Relaxed structures: VMn

One point defect at a time was put into VMn: V vacancy; Mn vacancy; V-on-Mn antisite. The perfect cell has 32 atoms. Its lattice was held, and the atoms relaxed.

A neutral V vacancy in VMn (Pm-3m), 32-atom cell, relaxed in LDA (VASP):
{"group": "Fm-3m", "cell": {"a": 11.248}, "sites": [["Mn", "32f", 0.1245, 0.1245, 0.1245], ["Mn", "32f", 0.1254, 0.1254, 0.3746], ["V", "4a", 0, 0, 0], ["V", "8c", 0.25, 0.25, 0.25], ["V", "24d", 0, 0.25, 0.25], ["V", "24e", 0, 0, 0.2562]]}

A neutral Mn vacancy in VMn (Pm-3m), 32-atom cell, relaxed in LDA (VASP):
{"group": "Fm-3m", "cell": {"a": 11.248}, "sites": [["Mn", "4b", 0, 0, 0.5], ["Mn", "8c", 0.25, 0.25, 0.25], ["Mn", "24d", 0, 0.25, 0.25], ["Mn", "24e", 0, 0, 0.2501], ["V", "32f", 0.1226, 0.1226, 0.1226], ["V", "32f", 0.1256, 0.1256, 0.3744]]}

A neutral V-on-Mn antisite in VMn (Pm-3m), 32-atom cell, relaxed in LDA (VASP):
{"group": "Fm-3m", "cell": {"a": 11.248}, "sites": [["Mn", "4b", 0, 0, 0.5], ["Mn", "8c", 0.25, 0.25, 0.25], ["Mn", "24d", 0, 0.25, 0.25], ["Mn", "24e", 0, 0, 0.2515], ["V", "4a", 0, 0, 0], ["V", "32f", 0.1246, 0.1246, 0.3754], ["V", "32f", 0.1259, 0.1259, 0.1259]]}
